Relaxed structures: Pb6SnS7

In Pb6SnS7, one S atom in 28 (next to 6 Pb) was replaced by Cl, As or Bi. All runs used one cell of 56 atoms, in which the atoms and the lattice relaxed.

Pb6SnS7 (R-3), relaxed in r2SCAN (our DFT code):
{"group": "R-3", "cell": {"a": 11.139, "c": 10.311}, "sites": [["Pb", "18f", 0.0474, 0.8089, 0.1669], ["S", "3a", 0, 0, 0], ["S", "18f", 0.0464, 0.8124, 0.6648], ["Sn", "3b", 0, 0, 0.5]]}

Pb6SnS7 (R-3), relaxed in SG4 (VASP):
{"group": "R-3", "cell": {"a": 10.952, "c": 10.133}, "sites": [["Pb", "18f", 0.0468, 0.8077, 0.1657], ["S", "3a", 0, 0, 0], ["S", "18f", 0.0458, 0.8134, 0.6644], ["Sn", "3b", 0, 0, 0.5]]}

Cl substituting for S (next to 6 Pb) in Pb6SnS7 (R-3), 1 in 28, relaxed in r2SCAN (our DFT code):
{"group": "R-3", "cell": {"a": 11.167, "c": 41.335}, "sites": [["Cl", "3a", 0, 0, 0], ["Pb", "18f", 0.0459, 0.8079, 0.2913], ["Pb", "18f", 0.0469, 0.8096, 0.7921], ["Pb", "18f", 0.0482, 0.8088, 0.541], ["Pb", "18f", 0.0501, 0.8007, 0.0441], ["S", "3b", 0, 0, 0.5], ["S", "6c", 0, 0, 0.2498], ["S", "18f", 0.0443, 0.8132, 0.9163], ["S", "18f", 0.0444, 0.8161, 0.6658], ["S", "18f", 0.0459, 0.8043, 0.4167], ["S", "18f", 0.0512, 0.813, 0.1659], ["Sn", "6c", 0, 0, 0.1242], ["Sn", "6c", 0, 0, 0.3718]]}

Cl substituting for S (next to 6 Pb) in Pb6SnS7 (R-3), 1 in 28, relaxed in PBEsol (our DFT code):
{"group": "R-3", "cell": {"a": 11.025, "c": 40.819}, "sites": [["Cl", "3a", 0, 0, 0], ["Pb", "18f", 0.0445, 0.8072, 0.2916], ["Pb", "18f", 0.0478, 0.8077, 0.541], ["Pb", "18f", 0.0478, 0.8101, 0.7918], ["Pb", "18f", 0.0498, 0.7999, 0.0435], ["S", "3b", 0, 0, 0.5], ["S", "6c", 0, 0, 0.25], ["S", "18f", 0.0457, 0.8129, 0.6661], ["S", "18f", 0.046, 0.8129, 0.9161], ["S", "18f", 0.0461, 0.8109, 0.4162], ["S", "18f", 0.0476, 0.8125, 0.166], ["Sn", "6c", 0, 0, 0.1245], ["Sn", "6c", 0, 0, 0.374]]}

Cl substituting for S (next to 6 Pb) in Pb6SnS7 (R-3), 1 in 28, relaxed in SG4 (VASP):
{"group": "R-3", "cell": {"a": 10.998, "c": 40.724}, "sites": [["Cl", "3a", 0, 0, 0], ["Pb", "18f", 0.0445, 0.2376, 0.2916], ["Pb", "18f", 0.0476, 0.2401, 0.5409], ["Pb", "18f", 0.0478, 0.2376, 0.7918], ["Pb", "18f", 0.05, 0.2503, 0.0435], ["S", "3b", 0, 0, 0.5], ["S", "6c", 0, 0, 0.2499], ["S", "18f", 0.0456, 0.2327, 0.6661], ["S", "18f", 0.0459, 0.2329, 0.9161], ["S", "18f", 0.0463, 0.2343, 0.4162], ["S", "18f", 0.0472, 0.2343, 0.166], ["Sn", "6c", 0, 0, 0.1246], ["Sn", "6c", 0, 0, 0.3742]]}

Cl substituting for S (next to 6 Pb) in Pb6SnS7 (R-3), 1 in 28, relaxed in HSE06 (our DFT code):
{"group": "R-3", "cell": {"a": 11.156, "c": 41.329}, "sites": [["Cl", "3a", 0, 0, 0], ["Pb", "18f", 0.0464, 0.8091, 0.7921], ["Pb", "18f", 0.0465, 0.8088, 0.2913], ["Pb", "18f", 0.0486, 0.8089, 0.5408], ["Pb", "18f", 0.0502, 0.8006, 0.0444], ["S", "3b", 0, 0, 0.5], ["S", "6c", 0, 0, 0.2499], ["S", "18f", 0.044, 0.8163, 0.6658], ["S", "18f", 0.0443, 0.8137, 0.9162], ["S", "18f", 0.0461, 0.8034, 0.4167], ["S", "18f", 0.0516, 0.8122, 0.1659], ["Sn", "6c", 0, 0, 0.1239], ["Sn", "6c", 0, 0, 0.3715]]}

As substituting for S (next to 6 Pb) in Pb6SnS7 (R-3), 1 in 28, relaxed in r2SCAN (our DFT code):
{"group": "R-3", "cell": {"a": 11.129, "c": 41.167}, "sites": [["As", "3a", 0, 0, 0], ["Pb", "18f", 0.0456, 0.8104, 0.041], ["Pb", "18f", 0.0471, 0.8089, 0.5418], ["Pb", "18f", 0.0476, 0.8089, 0.2918], ["Pb", "18f", 0.048, 0.809, 0.7917], ["S", "3b", 0, 0, 0.5], ["S", "6c", 0, 0, 0.2502], ["S", "18f", 0.0425, 0.8114, 0.1666], ["S", "18f", 0.0456, 0.8117, 0.6664], ["S", "18f", 0.0469, 0.8131, 0.9157], ["S", "18f", 0.0505, 0.8205, 0.4167], ["Sn", "6c", 0, 0, 0.1251], ["Sn", "6c", 0, 0, 0.3765]]}

As substituting for S (next to 6 Pb) in Pb6SnS7 (R-3), 1 in 28, relaxed in PBEsol (our DFT code):
{"group": "R-3", "cell": {"a": 10.991, "c": 40.689}, "sites": [["As", "3a", 0, 0, 0], ["Pb", "18f", 0.0459, 0.2364, 0.0411], ["Pb", "18f", 0.0468, 0.2392, 0.7915], ["Pb", "18f", 0.0472, 0.2385, 0.5416], ["Pb", "18f", 0.0474, 0.2393, 0.2915], ["S", "3b", 0, 0, 0.5], ["S", "6c", 0, 0, 0.2502], ["S", "18f", 0.044, 0.2319, 0.1663], ["S", "18f", 0.0454, 0.2321, 0.6662], ["S", "18f", 0.0465, 0.2337, 0.9158], ["S", "18f", 0.0496, 0.2321, 0.4167], ["Sn", "6c", 0, 0, 0.1252], ["Sn", "6c", 0, 0, 0.3755]]}

As substituting for S (next to 6 Pb) in Pb6SnS7 (R-3), 1 in 28, relaxed in SG4 (VASP):
{"group": "R-3", "cell": {"a": 10.964, "c": 40.59}, "sites": [["As", "3a", 0, 0, 0], ["Pb", "18f", 0.0459, 0.2367, 0.0411], ["Pb", "18f", 0.0464, 0.2391, 0.7914], ["Pb", "18f", 0.0472, 0.2387, 0.5416], ["Pb", "18f", 0.0473, 0.2397, 0.2914], ["S", "3b", 0, 0, 0.5], ["S", "6c", 0, 0, 0.2501], ["S", "18f", 0.0438, 0.2314, 0.1663], ["S", "18f", 0.0452, 0.2315, 0.6661], ["S", "18f", 0.0462, 0.2331, 0.9158], ["S", "18f", 0.0495, 0.2319, 0.4167], ["Sn", "6c", 0, 0, 0.1252], ["Sn", "6c", 0, 0, 0.3754]]}

As substituting for S (next to 6 Pb) in Pb6SnS7 (R-3), 1 in 28, relaxed in HSE06 (our DFT code):
{"group": "R-3", "cell": {"a": 11.112, "c": 41.157}, "sites": [["As", "3a", 0, 0, 0], ["Pb", "18f", 0.0455, 0.8103, 0.0409], ["Pb", "18f", 0.0469, 0.8089, 0.5419], ["Pb", "18f", 0.0471, 0.8087, 0.2919], ["Pb", "18f", 0.0487, 0.8098, 0.7917], ["S", "3b", 0, 0, 0.5], ["S", "6c", 0, 0, 0.2502], ["S", "18f", 0.0421, 0.8112, 0.1666], ["S", "18f", 0.0461, 0.811, 0.6666], ["S", "18f", 0.0473, 0.8127, 0.9157], ["S", "18f", 0.0504, 0.8211, 0.4167], ["Sn", "6c", 0, 0, 0.1251], ["Sn", "6c", 0, 0, 0.3769]]}

Bi substituting for S (next to 6 Pb) in Pb6SnS7 (R-3), 1 in 28, relaxed in r2SCAN (our DFT code):
{"group": "R-3", "cell": {"a": 11.175, "c": 41.44}, "sites": [["Bi", "3a", 0, 0, 0], ["Pb", "18f", 0.0453, 0.2359, 0.2924], ["Pb", "18f", 0.0474, 0.2481, 0.0425], ["Pb", "18f", 0.0478, 0.2406, 0.5409], ["Pb", "18f", 0.049, 0.2372, 0.7924], ["S", "3b", 0, 0, 0.5], ["S", "6c", 0, 0, 0.2504], ["S", "18f", 0.041, 0.2361, 0.1678], ["S", "18f", 0.0418, 0.2351, 0.6678], ["S", "18f", 0.0503, 0.2305, 0.9147], ["S", "18f", 0.0575, 0.2286, 0.4169], ["Sn", "6c", 0, 0, 0.1218], ["Sn", "6c", 0, 0, 0.3794]]}

Bi substituting for S (next to 6 Pb) in Pb6SnS7 (R-3), 1 in 28, relaxed in PBEsol (our DFT code):
{"group": "R-3", "cell": {"a": 11.027, "c": 40.821}, "sites": [["Bi", "3a", 0, 0, 0], ["Pb", "18f", 0.0447, 0.2384, 0.2915], ["Pb", "18f", 0.0468, 0.2377, 0.7918], ["Pb", "18f", 0.048, 0.2393, 0.5411], ["Pb", "18f", 0.0485, 0.2482, 0.0431], ["S", "3b", 0, 0, 0.5], ["S", "6c", 0, 0, 0.2503], ["S", "18f", 0.0426, 0.2316, 0.1665], ["S", "18f", 0.0438, 0.2304, 0.6662], ["S", "18f", 0.0469, 0.2336, 0.9154], ["S", "18f", 0.0541, 0.232, 0.4176], ["Sn", "6c", 0, 0, 0.1248], ["Sn", "6c", 0, 0, 0.3754]]}

Bi substituting for S (next to 6 Pb) in Pb6SnS7 (R-3), 1 in 28, relaxed in SG4 (VASP):
{"group": "R-3", "cell": {"a": 11.0, "c": 40.715}, "sites": [["Bi", "3a", 0, 0, 0], ["Pb", "18f", 0.0445, 0.2388, 0.2915], ["Pb", "18f", 0.0464, 0.2375, 0.7917], ["Pb", "18f", 0.0483, 0.2399, 0.541], ["Pb", "18f", 0.0486, 0.2487, 0.0431], ["S", "3b", 0, 0, 0.5], ["S", "6c", 0, 0, 0.2502], ["S", "18f", 0.0422, 0.2308, 0.1665], ["S", "18f", 0.0435, 0.2302, 0.6661], ["S", "18f", 0.0466, 0.2331, 0.9154], ["S", "18f", 0.0543, 0.2314, 0.4176], ["Sn", "6c", 0, 0, 0.1248], ["Sn", "6c", 0, 0, 0.3755]]}

Bi substituting for S (next to 6 Pb) in Pb6SnS7 (R-3), 1 in 28, relaxed in HSE06 (our DFT code):
{"group": "R-3", "cell": {"a": 11.16, "c": 41.432}, "sites": [["Bi", "3a", 0, 0, 0], ["Pb", "18f", 0.0453, 0.8097, 0.2924], ["Pb", "18f", 0.0471, 0.7991, 0.0424], ["Pb", "18f", 0.0473, 0.8072, 0.5409], ["Pb", "18f", 0.0496, 0.8123, 0.7925], ["S", "3b", 0, 0, 0.5], ["S", "6c", 0, 0, 0.2504], ["S", "18f", 0.0409, 0.8045, 0.1678], ["S", "18f", 0.042, 0.8064, 0.6679], ["S", "18f", 0.0507, 0.8198, 0.9147], ["S", "18f", 0.0573, 0.8288, 0.4169], ["Sn", "6c", 0, 0, 0.1216], ["Sn", "6c", 0, 0, 0.3795]]}
